Trigonal Co2OS from first principles

The starting structure is that of ZnO (P6_3mc), with Zn replaced by Co and half of the O replaced by S in one ordered arrangement.

Structure relaxed by PBEsol in the program VASP. Also run on that structure: PBE (Quantum ESPRESSO). Relaxed separately: the machine-learned potential MACE-MPA-0.

Computing times, on virtual CPUs of a shared server
Method | k-points | One run
PBEsol (VASP) | 14×14×7 | not given
PBE (Quantum ESPRESSO) | 14×14×7 | 4.5 min on 2 CPUs
MACE-MPA-0 | n/a | under 1 s on 1 CPU
One run is the wall time to compute the 4-atom cell from scratch, at fixed geometry with those k-points, plus any analysis of its bands, orbitals and charges, which differs between methods.

The density of states is a broadened average over interpolated bands, and can be 20% or more from the value at the Fermi level itself. The formation energy's elemental references include the S8 molecule. The Fermi velocity is from interpolated bands, which at times puts it 10 to 20% too low. Bulk Co2OS was computed with parallel spins. At its relaxed geometry under PBEsol, the lower of two antiparallel starts ends within 15 meV per magnetic atom, so the true order is left open.

Formation energy (eV/atom): PBEsol gives −0.568
Spin moment per atom (μB): PBEsol gives 0.45, PBE gives 0.52
Volume per atom (Å³): PBEsol gives 12.06, MACE-MPA-0 gives 14.88
Bulk modulus (GPa): MACE-MPA-0 gives 72
Density of states at E_F (states/eV per atom): PBEsol gives 0.88, PBE gives 0.86
Mean Fermi velocity (10⁵ m/s): PBEsol gives 2.5, PBE gives 2.4

It has no band gap in PBEsol, and the states at the Fermi level are mainly Co d.

At 0 K, MACE-MPA-0 finds no imaginary vibration in a supercell of 32 atoms.

The crystal is trigonal (P3m1). Its primitive cell in extended XYZ format, in Å:
4
Lattice="3.1626 0 0 -1.5813 2.7388 0 0 0 5.5706" pbc="T T T"
O 1.581 0.913 2.154
S 0 0 4.77
Co 0 0 2.637
Co 1.581 0.913 0.247